ScAlIn (F-43m)

This crystal was built from ScZnIn (F-43m) by replacing Zn by Al.

Method
Our DFT code relaxed the cell in r2SCAN, with our DFT code's soft PAW datasets, plane waves to 500 eV, Gaussian smearing of 0.1 eV. A copy was also relaxed with the hybrid HSE06 (our DFT code).

Computing times, on virtual CPUs of a shared AMD EPYC server
Method | k-points | One run
r2SCAN (our DFT code) | 10×10×10 | 20 s on 1 CPU
MS-PBEl (VASP) | 10×10×10 | not given
r2SCAN+rVV10 (VASP) | 10×10×10 | not given
HSE06 (our DFT code) | 8×8×8 | 33 s on 2 CPUs
HSE12s (our DFT code) | 8×8×8 | 39 s on 2 CPUs
One run is the wall time to compute the 3-atom cell from scratch, at fixed geometry with those k-points, plus any analysis of its bands, orbitals and charges, which differs between methods.

The plasma energy is the unscreened one, from the bands' slopes on the Fermi surface, which was sampled on a fine grid of its own, and not on the k-mesh. It is not the plasmon's energy, which is shifted by transitions between bands. Among metals that have been measured, Drude fits to optical data mostly come within 10% of such values for simple and noble metals. They are up to about 40% lower for transition metals and their compounds, and lower still for strongly correlated ones. The resistivity is only the part that phonons cause in a perfect, ordered crystal, by the Boltzmann equation with harmonic phonons and no thermal expansion. In tests, half of 74 compounds measured 1.1 to 2 times r2SCAN's value, or 1.2 to 2.1 times PBEsol's, in part from their defects. A quarter measured more, carbides often several times as much, and a few about a third less than was computed. HSE06 tends to make a metal's bands too wide and its moments too large, so a GGA is often nearer to measurement.

Properties
Property | r2SCAN | HSE06
Formation energy (eV/atom) | −0.205 | −0.163
Volume per atom (Å³) | 22.85 | 22.87
Resistivity from phonons at 300 K (mean over directions), in μΩ cm | 30.7 | n/a
Drude plasma energy (mean over directions), in eV | 3.98 | n/a

It has no band gap in r2SCAN, and the states at the Fermi level are mainly Sc d. It has none in HSE06 or HSE12s either.

Stability
At 0 K, r2SCAN finds no imaginary vibration in a supercell of 192 atoms.

Structure
data_ScAlIn
_symmetry_space_group_name_H-M 'F-43m'
_symmetry_Int_Tables_number 216
_cell_length_a 6.497
_cell_length_b 6.497
_cell_length_c 6.497
_cell_angle_alpha 90
_cell_angle_beta 90
_cell_angle_gamma 90
loop_
_atom_site_label
_atom_site_fract_x
_atom_site_fract_y
_atom_site_fract_z
Sc1 0 0 0
Al1 0.25 0.25 0.25
In1 0 0 0.5